Relaxed structures: IrPdGe

In IrPdGe, every Ir atom was replaced by Si or Mo. Each began in the structure of IrPdGe, and the atoms and the lattice relaxed within its symmetry.

IrPdGe (P4/nmm), relaxed in WC (Quantum ESPRESSO):
{"group": "P4/nmm", "origin": 2, "cell": {"a": 3.846, "c": 6.255}, "sites": [["Ge", "2c", 0.25, 0.25, 0.7511], ["Ir", "2a", 0.25, 0.75, 0], ["Pd", "2c", 0.25, 0.25, 0.3698]]}

IrPdGe (P4/nmm), relaxed in rSCAN (VASP):
{"group": "P4/nmm", "origin": 2, "cell": {"a": 3.879, "c": 6.275}, "sites": [["Ge", "2c", 0.25, 0.25, 0.7553], ["Ir", "2a", 0.25, 0.75, 0], ["Pd", "2c", 0.25, 0.25, 0.3744]]}

IrPdGe (P4/nmm), relaxed in PW91 (SIESTA):
{"group": "P4/nmm", "origin": 2, "cell": {"a": 3.907, "c": 6.378}, "sites": [["Ge", "2c", 0.25, 0.25, 0.7503], ["Ir", "2a", 0.25, 0.75, 0], ["Pd", "2c", 0.25, 0.25, 0.3684]]}

SiPdGe (P4/nmm), unstable to distortion according to a learned potential, relaxed in PW91 (SIESTA):
{"group": "P4/nmm", "origin": 2, "cell": {"a": 3.435, "c": 8.678}, "sites": [["Ge", "2c", 0.25, 0.25, 0.7168], ["Pd", "2c", 0.25, 0.25, 0.4083], ["Si", "2a", 0.25, 0.75, 0]]}

MoPdGe (P4/nmm), unstable to distortion according to a learned potential, relaxed in WC (Quantum ESPRESSO):
{"group": "P4/nmm", "origin": 2, "cell": {"a": 3.759, "c": 6.636}, "sites": [["Ge", "2c", 0.25, 0.25, 0.695], ["Mo", "2a", 0.25, 0.75, 0], ["Pd", "2c", 0.25, 0.25, 0.3146]]}

MoPdGe (P4/nmm), unstable to distortion according to a learned potential, relaxed in rSCAN (VASP):
{"group": "P4/nmm", "origin": 2, "cell": {"a": 3.767, "c": 6.695}, "sites": [["Ge", "2c", 0.25, 0.25, 0.696], ["Mo", "2a", 0.25, 0.75, 0], ["Pd", "2c", 0.25, 0.25, 0.3161]]}

MoPdGe (P4/nmm), unstable to distortion according to a learned potential, relaxed in PW91 (SIESTA):
{"group": "P4/nmm", "origin": 2, "cell": {"a": 3.804, "c": 6.771}, "sites": [["Ge", "2c", 0.25, 0.25, 0.694], ["Mo", "2a", 0.25, 0.75, 0], ["Pd", "2c", 0.25, 0.25, 0.3115]]}

MoPdGe (P4/nmm), held on the lattice of IrPdGe, relaxed in PBE (VASP):
{"group": "P4/nmm", "origin": 2, "cell": {"a": 3.902, "c": 6.334}, "sites": [["Ge", "2c", 0.25, 0.25, 0.7041], ["Mo", "2a", 0.25, 0.75, 0], ["Pd", "2c", 0.25, 0.25, 0.3146]]}

MoPdGe (P4/nmm), held on the lattice of IrPdGe, relaxed in PW91 (SIESTA):
{"group": "P4/nmm", "origin": 2, "cell": {"a": 3.907, "c": 6.377}, "sites": [["Ge", "2c", 0.25, 0.25, 0.7022], ["Mo", "2a", 0.25, 0.75, 0], ["Pd", "2c", 0.25, 0.25, 0.3126]]}
